Relaxed structures: MgCd2ZnTe4

The Zn and Cd atoms of MgCd2ZnTe4 were arranged in different patterns on the sites that they share. All patterns used one cell of 16 atoms with 6 of these sites, and the atoms and the lattice relaxed.

MgCd2ZnTe4 (R3m), R3m order with 40% unlike pairs, relaxed in HSE06 (VASP):
{"group": "R3m", "cell": {"a": 4.544, "c": 44.662}, "sites": [["Cd", "3a", 0, 0, 0.5012], ["Cd", "3a", 0, 0, 0.9979], ["Mg", "3a", 0, 0, 0.7502], ["Te", "3a", 0, 0, 0.1906], ["Te", "3a", 0, 0, 0.4377], ["Te", "3a", 0, 0, 0.6877], ["Te", "3a", 0, 0, 0.9345], ["Zn", "3a", 0, 0, 0.2502]]}

MgCd2ZnTe4 (R3m), R3m order with 40% unlike pairs, relaxed in PBEsol (VASP):
{"group": "R3m", "cell": {"a": 4.502, "c": 44.287}, "sites": [["Cd", "3a", 0, 0, 0.5015], ["Cd", "3a", 0, 0, 0.9975], ["Mg", "3a", 0, 0, 0.7501], ["Te", "3a", 0, 0, 0.1909], ["Te", "3a", 0, 0, 0.4382], ["Te", "3a", 0, 0, 0.6873], ["Te", "3a", 0, 0, 0.9341], ["Zn", "3a", 0, 0, 0.2503]]}

MgCd2ZnTe4 (R3m), R3m order with 40% unlike pairs, relaxed in r2SCAN (VASP):
{"group": "R3m", "cell": {"a": 4.537, "c": 44.62}, "sites": [["Cd", "3a", 0, 0, 0.5012], ["Cd", "3a", 0, 0, 0.9977], ["Mg", "3a", 0, 0, 0.7502], ["Te", "3a", 0, 0, 0.1909], ["Te", "3a", 0, 0, 0.4378], ["Te", "3a", 0, 0, 0.6877], ["Te", "3a", 0, 0, 0.9342], ["Zn", "3a", 0, 0, 0.2503]]}

MgCd2ZnTe4 (R3m), R3m order with 30% unlike pairs, relaxed in HSE06 (VASP):
{"group": "R3m", "cell": {"a": 4.545, "c": 89.309}, "sites": [["Cd", "3a", 0, 0, 0.25], ["Cd", "3a", 0, 0, 0.3735], ["Cd", "3a", 0, 0, 0.5016], ["Cd", "3a", 0, 0, 0.75], ["Mg", "3a", 0, 0, 0.1255], ["Mg", "3a", 0, 0, 0.6255], ["Te", "3a", 0, 0, 0.0288], ["Te", "3a", 0, 0, 0.1567], ["Te", "3a", 0, 0, 0.2817], ["Te", "3a", 0, 0, 0.4052], ["Te", "3a", 0, 0, 0.5333], ["Te", "3a", 0, 0, 0.6568], ["Te", "3a", 0, 0, 0.7817], ["Te", "3a", 0, 0, 0.9052], ["Zn", "3a", 0, 0, 0.8754], ["Zn", "3a", 0, 0, 0.999]]}

MgCd2ZnTe4 (R3m), R3m order with 30% unlike pairs, relaxed in PBEsol (VASP):
{"group": "R3m", "cell": {"a": 4.505, "c": 88.545}, "sites": [["Cd", "3a", 0, 0, 0.2498], ["Cd", "3a", 0, 0, 0.3734], ["Cd", "3a", 0, 0, 0.5018], ["Cd", "3a", 0, 0, 0.7498], ["Mg", "3a", 0, 0, 0.1255], ["Mg", "3a", 0, 0, 0.6255], ["Te", "3a", 0, 0, 0.0288], ["Te", "3a", 0, 0, 0.157], ["Te", "3a", 0, 0, 0.2815], ["Te", "3a", 0, 0, 0.4051], ["Te", "3a", 0, 0, 0.5335], ["Te", "3a", 0, 0, 0.6571], ["Te", "3a", 0, 0, 0.7815], ["Te", "3a", 0, 0, 0.9051], ["Zn", "3a", 0, 0, 0.8754], ["Zn", "3a", 0, 0, 0.9991]]}

MgCd2ZnTe4 (R3m), R3m order with 30% unlike pairs, relaxed in r2SCAN (VASP):
{"group": "R3m", "cell": {"a": 4.538, "c": 89.229}, "sites": [["Cd", "3a", 0, 0, 0.25], ["Cd", "3a", 0, 0, 0.3734], ["Cd", "3a", 0, 0, 0.5017], ["Cd", "3a", 0, 0, 0.75], ["Mg", "3a", 0, 0, 0.1255], ["Mg", "3a", 0, 0, 0.6255], ["Te", "3a", 0, 0, 0.0287], ["Te", "3a", 0, 0, 0.1567], ["Te", "3a", 0, 0, 0.2817], ["Te", "3a", 0, 0, 0.4051], ["Te", "3a", 0, 0, 0.5335], ["Te", "3a", 0, 0, 0.6569], ["Te", "3a", 0, 0, 0.7817], ["Te", "3a", 0, 0, 0.9052], ["Zn", "3a", 0, 0, 0.8755], ["Zn", "3a", 0, 0, 0.999]]}

MgCd2ZnTe4 (R3m), R3m order with 20% unlike pairs, relaxed in HSE06 (VASP):
{"group": "R3m", "cell": {"a": 4.544, "c": 89.364}, "sites": [["Cd", "3a", 0, 0, 0.373], ["Cd", "3a", 0, 0, 0.5009], ["Cd", "3a", 0, 0, 0.7494], ["Cd", "3a", 0, 0, 0.8774], ["Mg", "3a", 0, 0, 0.1249], ["Mg", "3a", 0, 0, 0.625], ["Te", "3a", 0, 0, 0.0283], ["Te", "3a", 0, 0, 0.1561], ["Te", "3a", 0, 0, 0.2812], ["Te", "3a", 0, 0, 0.4047], ["Te", "3a", 0, 0, 0.5326], ["Te", "3a", 0, 0, 0.6563], ["Te", "3a", 0, 0, 0.7811], ["Te", "3a", 0, 0, 0.9091], ["Zn", "3a", 0, 0, 0.2513], ["Zn", "3a", 0, 0, 0.9986]]}

MgCd2ZnTe4 (R3m), R3m order with 20% unlike pairs, relaxed in PBEsol (VASP):
{"group": "R3m", "cell": {"a": 4.503, "c": 88.63}, "sites": [["Cd", "3a", 0, 0, 0.1225], ["Cd", "3a", 0, 0, 0.2507], ["Cd", "3a", 0, 0, 0.4988], ["Cd", "3a", 0, 0, 0.6271], ["Mg", "3a", 0, 0, 0.3749], ["Mg", "3a", 0, 0, 0.8751], ["Te", "3a", 0, 0, 0.0908], ["Te", "3a", 0, 0, 0.2191], ["Te", "3a", 0, 0, 0.3434], ["Te", "3a", 0, 0, 0.4673], ["Te", "3a", 0, 0, 0.5955], ["Te", "3a", 0, 0, 0.719], ["Te", "3a", 0, 0, 0.8437], ["Te", "3a", 0, 0, 0.9717], ["Zn", "3a", 0, 0, 0.0014], ["Zn", "3a", 0, 0, 0.7489]]}

MgCd2ZnTe4 (R3m), R3m order with 20% unlike pairs, relaxed in r2SCAN (VASP):
{"group": "R3m", "cell": {"a": 4.537, "c": 89.294}, "sites": [["Cd", "3a", 0, 0, 0.3729], ["Cd", "3a", 0, 0, 0.5011], ["Cd", "3a", 0, 0, 0.7494], ["Cd", "3a", 0, 0, 0.8775], ["Mg", "3a", 0, 0, 0.1249], ["Mg", "3a", 0, 0, 0.625], ["Te", "3a", 0, 0, 0.0281], ["Te", "3a", 0, 0, 0.1562], ["Te", "3a", 0, 0, 0.2811], ["Te", "3a", 0, 0, 0.4046], ["Te", "3a", 0, 0, 0.5327], ["Te", "3a", 0, 0, 0.6563], ["Te", "3a", 0, 0, 0.7812], ["Te", "3a", 0, 0, 0.9093], ["Zn", "3a", 0, 0, 0.2513], ["Zn", "3a", 0, 0, 0.9985]]}

MgCd2ZnTe4 (R3m), R3m order with 10% unlike pairs, relaxed in HSE06 (VASP):
{"group": "R3m", "cell": {"a": 4.545, "c": 89.323}, "sites": [["Cd", "3a", 0, 0, 0.0007], ["Cd", "3a", 0, 0, 0.2478], ["Cd", "3a", 0, 0, 0.6243], ["Cd", "3a", 0, 0, 0.7522], ["Mg", "3a", 0, 0, 0.3768], ["Mg", "3a", 0, 0, 0.8723], ["Te", "3a", 0, 0, 0.097], ["Te", "3a", 0, 0, 0.2161], ["Te", "3a", 0, 0, 0.3455], ["Te", "3a", 0, 0, 0.4689], ["Te", "3a", 0, 0, 0.5926], ["Te", "3a", 0, 0, 0.7205], ["Te", "3a", 0, 0, 0.841], ["Te", "3a", 0, 0, 0.969], ["Zn", "3a", 0, 0, 0.1268], ["Zn", "3a", 0, 0, 0.4987]]}

MgCd2ZnTe4 (R3m), R3m order with 10% unlike pairs, relaxed in PBEsol (VASP):
{"group": "R3m", "cell": {"a": 4.504, "c": 88.573}, "sites": [["Cd", "3a", 0, 0, 0.2475], ["Cd", "3a", 0, 0, 0.3758], ["Cd", "3a", 0, 0, 0.7521], ["Cd", "3a", 0, 0, 0.9995], ["Mg", "3a", 0, 0, 0.1278], ["Mg", "3a", 0, 0, 0.6232], ["Te", "3a", 0, 0, 0.0311], ["Te", "3a", 0, 0, 0.1594], ["Te", "3a", 0, 0, 0.2792], ["Te", "3a", 0, 0, 0.4074], ["Te", "3a", 0, 0, 0.5312], ["Te", "3a", 0, 0, 0.6547], ["Te", "3a", 0, 0, 0.7838], ["Te", "3a", 0, 0, 0.9028], ["Zn", "3a", 0, 0, 0.5014], ["Zn", "3a", 0, 0, 0.8731]]}

MgCd2ZnTe4 (R3m), R3m order with 10% unlike pairs, relaxed in r2SCAN (VASP):
{"group": "R3m", "cell": {"a": 4.538, "c": 89.264}, "sites": [["Cd", "3a", 0, 0, 0.2476], ["Cd", "3a", 0, 0, 0.3758], ["Cd", "3a", 0, 0, 0.7523], ["Cd", "3a", 0, 0, 0.9994], ["Mg", "3a", 0, 0, 0.1278], ["Mg", "3a", 0, 0, 0.6231], ["Te", "3a", 0, 0, 0.031], ["Te", "3a", 0, 0, 0.1592], ["Te", "3a", 0, 0, 0.2794], ["Te", "3a", 0, 0, 0.4075], ["Te", "3a", 0, 0, 0.5311], ["Te", "3a", 0, 0, 0.6544], ["Te", "3a", 0, 0, 0.7841], ["Te", "3a", 0, 0, 0.9028], ["Zn", "3a", 0, 0, 0.5014], ["Zn", "3a", 0, 0, 0.8731]]}
